Relaxed structures: Mo3S2SeTe3

In Mo3S2SeTe3, one Mo atom in 15 (next to 1 S, 2 Se and 3 Te) was replaced by V, Fe or In. All runs used one cell of 45 atoms, in which the atoms and the lattice relaxed.

Mo3S2SeTe3 (Cm), relaxed in r2SCAN+rVV10:
{"group": "Cm", "cell": {"a": 13.639, "b": 3.381, "c": 10.896, "beta": 127.07}, "sites": [["Mo", "2a", 0.1736, 0.5, 0.3284], ["Mo", "2a", 0.3426, 0, 0.6713], ["Mo", "2a", 0.4993, 0.5, 0.9994], ["S", "2a", 0.0014, 0, 0.7807], ["S", "2a", 0.1574, 0.5, 0.0968], ["Se", "2a", 0.1181, 0, 0.4489], ["Te", "2a", 0.253, 0.5, 0.7778], ["Te", "2a", 0.3667, 0, 0.4392], ["Te", "2a", 0.4239, 0, 0.1235]]}

Mo3S2SeTe3 (Cm), relaxed in rVV10:
{"group": "Cm", "cell": {"a": 13.635, "b": 3.436, "c": 10.978, "beta": 126.54}, "sites": [["Mo", "2a", 0.1738, 0.5, 0.3279], ["Mo", "2a", 0.3432, 0, 0.6718], ["Mo", "2a", 0.4994, 0.5, 0.9993], ["S", "2a", 0.0027, 0, 0.7803], ["S", "2a", 0.1584, 0.5, 0.0959], ["Se", "2a", 0.117, 0, 0.4494], ["Te", "2a", 0.2508, 0.5, 0.7785], ["Te", "2a", 0.369, 0, 0.4387], ["Te", "2a", 0.4217, 0, 0.1241]]}

V substituting for Mo (next to 1 S, 2 Se and 3 Te) in Mo3S2SeTe3 (Cm), 1 in 15, relaxed in r2SCAN+rVV10 (doubtful: two programs disagree under rVV10):
45
Lattice="6.7263 -8.4748 -0.3843 6.7263 8.4748 -0.3843 -6.0186 0 9.0746" pbc="T T T"
S 8.271 -3.387 0.378
S 8.265 -0.002 0.381
S 8.265 3.391 0.381
Te 4.967 -6.78 0.811
Te 4.939 -3.394 0.792
S 1.544 -1.697 0.763
Te 4.933 -0.001 0.788
S 1.505 1.695 0.804
Te 4.933 3.39 0.788
Te 4.939 6.784 0.792
Mo 7.095 -3.371 2.459
Mo 7.083 0 2.464
Mo 7.083 3.39 2.464
Mo 0.369 -1.714 2.844
V 0.378 1.695 2.836
Te 9.043 -1.687 3.33
Te 9.033 1.695 3.328
Se 5.659 -5.117 3.566
Se 5.6 -1.693 3.59
Se 5.598 1.695 3.589
Se 5.6 5.083 3.59
Te 2.317 -3.398 3.714
Te 2.288 0.02 3.703
Te 2.288 3.37 3.703
Se -1.068 0.032 3.951
Mo 7.292 -1.69 5.44
Mo 7.288 1.695 5.442
Mo 0.565 -3.395 5.824
Mo 0.582 -0.011 5.846
Mo 0.582 3.401 5.846
Te 5.427 -3.389 6.469
Te 5.424 0.002 6.478
Te 5.424 3.388 6.478
S 2.05 -5.09 6.699
S 2.053 -1.708 6.709
S 2.053 1.695 6.713
S 2.053 5.098 6.709
Te -1.291 1.695 6.85
Te -1.3 -1.696 6.853
S -4.676 0.006 7.083
Mo 7.433 -0.009 8.293
Mo 0.706 -5.076 8.678
Mo 0.699 -1.7 8.687
Mo 0.699 1.695 8.687
Mo 0.699 5.089 8.687

V substituting for Mo (next to 1 S, 2 Se and 3 Te) in Mo3S2SeTe3 (Cm), 1 in 15, relaxed in rVV10 (doubtful: two programs disagree under rVV10):
45
Lattice="6.7313 -8.6126 -0.3776 6.7313 8.6126 -0.3776 -6.0073 0 9.1946" pbc="T T T"
S 8.296 -3.443 0.393
S 8.29 -0.002 0.395
S 8.29 3.447 0.395
Te 4.941 -6.89 0.837
Te 4.913 -3.449 0.818
S 1.565 -1.725 0.77
Te 4.906 0 0.813
S 1.525 1.723 0.814
Te 4.906 3.445 0.813
Te 4.913 6.894 0.818
Mo 7.113 -3.426 2.503
Mo 7.1 0 2.508
Mo 7.1 3.445 2.508
Mo 0.381 -1.742 2.881
V 0.39 1.723 2.874
Te 9.09 -1.714 3.391
Te 9.08 1.723 3.389
Se 5.654 -5.2 3.631
Se 5.594 -1.72 3.655
Se 5.592 1.723 3.654
Se 5.594 5.165 3.655
Te 2.358 -3.453 3.768
Te 2.328 0.019 3.756
Te 2.328 3.426 3.756
Se -1.078 0.033 4.009
Mo 7.312 -1.717 5.535
Mo 7.308 1.723 5.538
Mo 0.58 -3.451 5.913
Mo 0.597 -0.012 5.935
Mo 0.597 3.457 5.935
Te 5.411 -3.445 6.577
Te 5.409 0.002 6.587
Te 5.409 3.443 6.587
S 2.083 -5.174 6.796
S 2.085 -1.737 6.806
S 2.086 1.723 6.81
S 2.085 5.182 6.806
Te -1.32 -1.723 6.955
Te -1.311 1.723 6.952
S -4.648 0.006 7.174
Mo 7.455 -0.009 8.426
Mo 0.724 -5.159 8.804
Mo 0.716 -1.727 8.813
Mo 0.716 1.723 8.813
Mo 0.716 5.172 8.813

Fe substituting for Mo (next to 1 S, 2 Se and 3 Te) in Mo3S2SeTe3 (Cm), 1 in 15, spin-polarized, relaxed in r2SCAN+rVV10:
45
Lattice="6.7795 -8.4292 -0.4356 6.7795 8.4292 -0.4356 -6.122 0 9.127" pbc="T T T"
Mo 6.775 1.686 -0.419
S 8.325 -3.378 0.344
S 8.325 -0.012 0.347
S 8.325 3.384 0.347
Te 4.938 -6.743 0.678
Te 4.978 -3.38 0.737
Te 4.988 -0.006 0.746
Te 4.988 3.378 0.746
Te 4.978 6.752 0.737
S 1.546 -1.68 0.779
S 1.491 1.686 0.769
Mo 7.119 -3.341 2.42
Mo 7.136 -0.013 2.425
Mo 7.136 3.384 2.425
Fe 0.326 1.686 2.703
Mo 0.34 -1.716 2.856
Te 9.103 -1.705 3.304
Te 9.082 1.686 3.288
Se 5.734 -5.137 3.476
Se 5.618 -1.677 3.546
Se 5.637 1.686 3.528
Se 5.618 5.049 3.546
Te 2.324 -3.352 3.74
Te 2.223 0.091 3.704
Te 2.223 3.281 3.704
Se -1.045 0.08 3.911
Mo 7.319 -1.699 5.392
Mo 7.316 1.686 5.387
Mo 0.539 -3.359 5.828
Mo 0.539 0.019 5.903
Mo 0.539 3.353 5.903
Te 5.424 -3.376 6.411
Te 5.432 0.002 6.404
Te 5.432 3.37 6.404
S 2.025 -5.05 6.704
S 2.037 -1.68 6.725
S 2.037 5.051 6.725
Te -1.356 -1.682 6.847
S 2.042 1.686 6.761
Te -1.354 1.686 6.88
S -4.755 -0.007 7.14
Mo 7.428 -0.018 8.221
Mo 0.648 -5.04 8.657
Mo 0.648 -1.696 8.685
Mo 0.648 5.068 8.685

Fe substituting for Mo (next to 1 S, 2 Se and 3 Te) in Mo3S2SeTe3 (Cm), 1 in 15, spin-polarized, relaxed in rVV10:
45
Lattice="6.7655 -8.5771 -0.426 6.7655 8.5771 -0.426 -6.0897 0 9.2329" pbc="T T T"
Mo 6.762 1.715 -0.416
S 8.333 -3.427 0.356
S 8.33 -0.008 0.362
S 8.33 3.438 0.362
Te 4.937 -6.862 0.75
Te 4.929 -3.431 0.764
S 1.568 -1.719 0.782
Te 4.941 -0.002 0.769
S 1.514 1.715 0.797
Te 4.941 3.433 0.769
Te 4.929 6.861 0.764
Mo 7.118 -3.386 2.456
Mo 7.131 -0.008 2.47
Mo 7.131 3.438 2.47
Fe 0.338 1.715 2.74
Mo 0.353 -1.76 2.882
Te 9.108 1.715 3.35
Te 9.129 -1.723 3.362
Se 5.723 -5.232 3.532
Se 5.589 -1.7 3.611
Se 5.609 1.715 3.596
Se 5.589 5.131 3.611
Te 2.24 0.088 3.727
Te 2.24 3.342 3.727
Te 2.364 -3.423 3.788
Se -1.043 0.086 3.958
Mo 7.318 -1.725 5.486
Mo 7.318 1.715 5.484
Mo 0.553 -3.421 5.912
Mo 0.561 0.012 5.979
Mo 0.561 3.419 5.979
Te 5.391 -3.437 6.509
Te 5.401 0.003 6.516
Te 5.401 3.428 6.516
S 2.056 -5.142 6.802
S 2.071 -1.713 6.81
S 2.081 1.715 6.838
S 2.071 5.144 6.81
Te -1.375 -1.709 6.935
Te -1.369 1.715 6.961
S -4.71 -0.004 7.228
Mo 7.434 -0.02 8.363
Mo 0.668 -5.126 8.789
Mo 0.666 -1.721 8.798
Mo 0.666 5.152 8.798

In substituting for Mo (next to 1 S, 2 Se and 3 Te) in Mo3S2SeTe3 (Cm), 1 in 15, spin-polarized, relaxed in r2SCAN+rVV10:
45
Lattice="6.8065 -8.5438 -0.2807 6.8065 8.5438 -0.2807 -5.9588 0 9.0521" pbc="T T T"
Mo 6.792 -1.729 -0.264
Mo 6.794 1.709 -0.263
Mo 6.792 5.146 -0.264
S 8.342 -3.439 0.494
S 8.351 -0.003 0.478
S 1.586 1.709 0.513
S 8.351 3.421 0.478
Te 4.993 -6.835 0.762
S 1.535 -1.687 0.775
Te 5.067 -3.456 0.942
Te 5.027 -0.005 0.921
Te 5.027 3.423 0.921
Te 5.067 6.873 0.942
Mo 7.228 -3.308 2.633
Mo 7.192 0.006 2.587
Mo 7.192 3.412 2.587
In 0.555 1.709 2.821
Mo 0.421 -1.819 2.914
Te 9.191 -1.648 3.444
Te 9.155 1.709 3.419
Te 2.384 -3.478 3.725
Se 5.716 -1.678 3.748
Se 5.717 1.709 3.725
Se 5.716 5.095 3.748
Se 5.788 -5.019 3.838
Te 2.45 -0.166 3.868
Te 2.45 3.584 3.868
Se -1.019 -0.107 4.118
Mo 7.446 -1.702 5.577
Mo 7.436 1.709 5.562
Mo 0.639 -3.424 5.858
Mo 0.691 -0.103 6.004
Mo 0.691 3.521 6.004
S 8.961 -0.006 6.378
Te 5.577 -0.005 6.608
Te 5.577 3.422 6.608
S 2.154 -5.12 6.658
Te 5.596 -3.384 6.716
S 2.178 -1.78 6.807
S 2.138 1.709 6.76
S 2.178 5.198 6.807
Te -1.156 1.709 6.948
Te -1.21 -1.743 6.997
Mo 7.635 -0.028 8.342
Mo 0.828 -5.098 8.623

In substituting for Mo (next to 1 S, 2 Se and 3 Te) in Mo3S2SeTe3 (Cm), 1 in 15, spin-polarized, relaxed in rVV10:
45
Lattice="6.7858 -8.6891 -0.29 6.7858 8.6891 -0.29 -5.9472 0 9.1942" pbc="T T T"
Mo 6.769 -1.76 -0.269
Mo 6.768 1.738 -0.272
Mo 6.769 5.236 -0.269
S 8.339 -3.496 0.502
S 8.343 -0.002 0.479
S 1.612 1.738 0.49
S 8.343 3.478 0.479
Te 4.952 -6.951 0.768
S 1.553 -1.718 0.792
Te 5.01 -3.519 0.948
Te 4.967 -0.006 0.928
Te 4.967 3.482 0.928
Te 5.01 6.994 0.948
Mo 7.177 0.005 2.616
Mo 7.177 3.47 2.616
Mo 7.209 -3.361 2.664
In 0.588 1.738 2.843
Mo 0.423 -1.852 2.954
Te 9.203 -1.675 3.497
Te 9.17 1.738 3.468
Te 2.417 -3.538 3.787
Se 5.675 -1.704 3.793
Se 5.678 1.738 3.769
Se 5.675 5.18 3.793
Se 5.755 -5.103 3.889
Te 2.477 -0.172 3.945
Te 2.477 3.648 3.945
Se -1.031 -0.111 4.179
Mo 7.415 1.738 5.644
Mo 7.421 -1.731 5.66
Mo 0.635 -3.482 5.95
Mo 0.682 -0.109 6.108
Mo 0.682 3.585 6.108
S 8.953 -0.01 6.469
Te 5.517 -0.003 6.699
Te 5.517 3.478 6.699
S 2.167 -5.203 6.759
Te 5.529 -3.437 6.814
S 2.185 -1.811 6.92
S 2.139 1.738 6.866
S 2.185 5.287 6.92
Te -1.204 1.738 7.049
Te -1.257 -1.776 7.104
Mo 7.61 -0.035 8.459
Mo 0.824 -5.178 8.749
